Relaxed structures: Sc3Pt2Au

One point defect at a time was put into Sc3Pt2Au: Sc vacancy (8-fold site); Au-on-Pt antisite; Pt-on-Au antisite. The perfect cell has 24 atoms. Its lattice was held, and the atoms relaxed.

Sc3Pt2Au (P4/mmm), relaxed in PBEsol:
{"group": "P4/mmm", "cell": {"a": 3.279, "c": 9.952}, "sites": [["Au", "1d", 0.5, 0.5, 0.5], ["Pt", "2h", 0.5, 0.5, 0.1623], ["Sc", "1a", 0, 0, 0], ["Sc", "2g", 0, 0, 0.3236]]}

Sc3Pt2Au (P4/mmm), relaxed in r2SCAN+SOC:
{"group": "P4/mmm", "cell": {"a": 3.302, "c": 10.0}, "sites": [["Au", "1d", 0.5, 0.5, 0.5], ["Pt", "2h", 0.5, 0.5, 0.1621], ["Sc", "1a", 0, 0, 0], ["Sc", "2g", 0, 0, 0.3235]]}

A neutral Sc vacancy (8-fold site) in Sc3Pt2Au (P4/mmm), 24-atom cell, relaxed in r2SCAN:
{"group": "I4/mmm", "cell": {"a": 6.609, "c": 20.062}, "sites": [["Au", "8f", 0.25, 0.25, 0.25], ["Pt", "16m", 0.2414, 0.2414, 0.4174], ["Sc", "2b", 0, 0, 0.5], ["Sc", "4c", 0, 0.5, 0], ["Sc", "4e", 0, 0, 0.151], ["Sc", "4e", 0, 0, 0.3374], ["Sc", "8g", 0, 0.5, 0.1621]]}

A neutral Sc vacancy (8-fold site) in Sc3Pt2Au (P4/mmm), 24-atom cell, relaxed in PBEsol:
{"group": "I4/mmm", "cell": {"a": 6.558, "c": 19.904}, "sites": [["Au", "8f", 0.25, 0.25, 0.25], ["Pt", "16m", 0.2435, 0.2435, 0.4182], ["Sc", "2b", 0, 0, 0.5], ["Sc", "4c", 0, 0.5, 0], ["Sc", "4e", 0, 0, 0.1525], ["Sc", "4e", 0, 0, 0.3381], ["Sc", "8g", 0, 0.5, 0.1619]]}

A neutral Sc vacancy (8-fold site) in Sc3Pt2Au (P4/mmm), 24-atom cell, relaxed in r2SCAN+SOC:
{"group": "I4/mmm", "cell": {"a": 6.605, "c": 20.0}, "sites": [["Au", "8f", 0.25, 0.25, 0.25], ["Pt", "16m", 0.2415, 0.2415, 0.4174], ["Sc", "2b", 0, 0, 0.5], ["Sc", "4c", 0, 0.5, 0], ["Sc", "4e", 0, 0, 0.1514], ["Sc", "4e", 0, 0, 0.337], ["Sc", "8g", 0, 0.5, 0.1623]]}

A neutral Au-on-Pt antisite in Sc3Pt2Au (P4/mmm), 24-atom cell, relaxed in r2SCAN:
{"group": "I4mm", "cell": {"a": 6.609, "c": 20.062}, "sites": [["Au", "2a", 0, 0, 0.0051], ["Au", "2a", 0, 0, 0.3328], ["Au", "2a", 0, 0, 0.4972], ["Au", "4b", 0, 0.5, 0.5], ["Pt", "2a", 0, 0, 0.1645], ["Pt", "2a", 0, 0, 0.6683], ["Pt", "2a", 0, 0, 0.8274], ["Pt", "4b", 0, 0.5, 0.1701], ["Pt", "4b", 0, 0.5, 0.3324], ["Sc", "8c", 0.2449, 0.2449, 0.9126], ["Sc", "8c", 0.2483, 0.2483, 0.5881], ["Sc", "8c", 0.2493, 0.2493, 0.7493]]}

A neutral Au-on-Pt antisite in Sc3Pt2Au (P4/mmm), 24-atom cell, relaxed in PBEsol:
{"group": "I4mm", "cell": {"a": 6.558, "c": 19.904}, "sites": [["Au", "2a", 0, 0, 0.0051], ["Au", "2a", 0, 0, 0.3333], ["Au", "2a", 0, 0, 0.4973], ["Au", "4b", 0, 0.5, 0.5], ["Pt", "2a", 0, 0, 0.1653], ["Pt", "2a", 0, 0, 0.6691], ["Pt", "2a", 0, 0, 0.8282], ["Pt", "4b", 0, 0.5, 0.1694], ["Pt", "4b", 0, 0.5, 0.3316], ["Sc", "8c", 0.2449, 0.2449, 0.9126], ["Sc", "8c", 0.2481, 0.2481, 0.588], ["Sc", "8c", 0.2495, 0.2495, 0.7493]]}

A neutral Au-on-Pt antisite in Sc3Pt2Au (P4/mmm), 24-atom cell, relaxed in r2SCAN+SOC:
{"group": "I4mm", "cell": {"a": 6.605, "c": 20.0}, "sites": [["Au", "2a", 0, 0, 0.0057], ["Au", "2a", 0, 0, 0.332], ["Au", "2a", 0, 0, 0.4971], ["Au", "4b", 0, 0.5, 0.4997], ["Pt", "2a", 0, 0, 0.1627], ["Pt", "2a", 0, 0, 0.6669], ["Pt", "2a", 0, 0, 0.8251], ["Pt", "4b", 0, 0.5, 0.1719], ["Pt", "4b", 0, 0.5, 0.334], ["Sc", "8c", 0.2446, 0.2446, 0.9126], ["Sc", "8c", 0.2481, 0.2481, 0.5881], ["Sc", "8c", 0.2494, 0.2494, 0.7492]]}

A neutral Pt-on-Au antisite in Sc3Pt2Au (P4/mmm), 24-atom cell, relaxed in r2SCAN:
{"group": "I4/mmm", "cell": {"a": 6.609, "c": 20.062}, "sites": [["Au", "2a", 0, 0, 0], ["Au", "4c", 0, 0.5, 0], ["Pt", "2b", 0, 0, 0.5], ["Pt", "4e", 0, 0, 0.1675], ["Pt", "4e", 0, 0, 0.3311], ["Pt", "8g", 0, 0.5, 0.1684], ["Sc", "8f", 0.25, 0.25, 0.25], ["Sc", "16m", 0.2471, 0.2471, 0.4134]]}

A neutral Pt-on-Au antisite in Sc3Pt2Au (P4/mmm), 24-atom cell, relaxed in PBEsol:
{"group": "I4/mmm", "cell": {"a": 6.558, "c": 19.904}, "sites": [["Au", "2a", 0, 0, 0], ["Au", "4c", 0, 0.5, 0], ["Pt", "2b", 0, 0, 0.5], ["Pt", "4e", 0, 0, 0.1675], ["Pt", "4e", 0, 0, 0.331], ["Pt", "8g", 0, 0.5, 0.1685], ["Sc", "8f", 0.25, 0.25, 0.25], ["Sc", "16m", 0.2471, 0.2471, 0.4134]]}

A neutral Pt-on-Au antisite in Sc3Pt2Au (P4/mmm), 24-atom cell, relaxed in r2SCAN+SOC:
{"group": "I4/mmm", "cell": {"a": 6.605, "c": 20.0}, "sites": [["Au", "2a", 0, 0, 0], ["Au", "4c", 0, 0.5, 0], ["Pt", "2b", 0, 0, 0.5], ["Pt", "4e", 0, 0, 0.1673], ["Pt", "4e", 0, 0, 0.3316], ["Pt", "8g", 0, 0.5, 0.1688], ["Sc", "8f", 0.25, 0.25, 0.25], ["Sc", "16m", 0.2472, 0.2472, 0.4135]]}
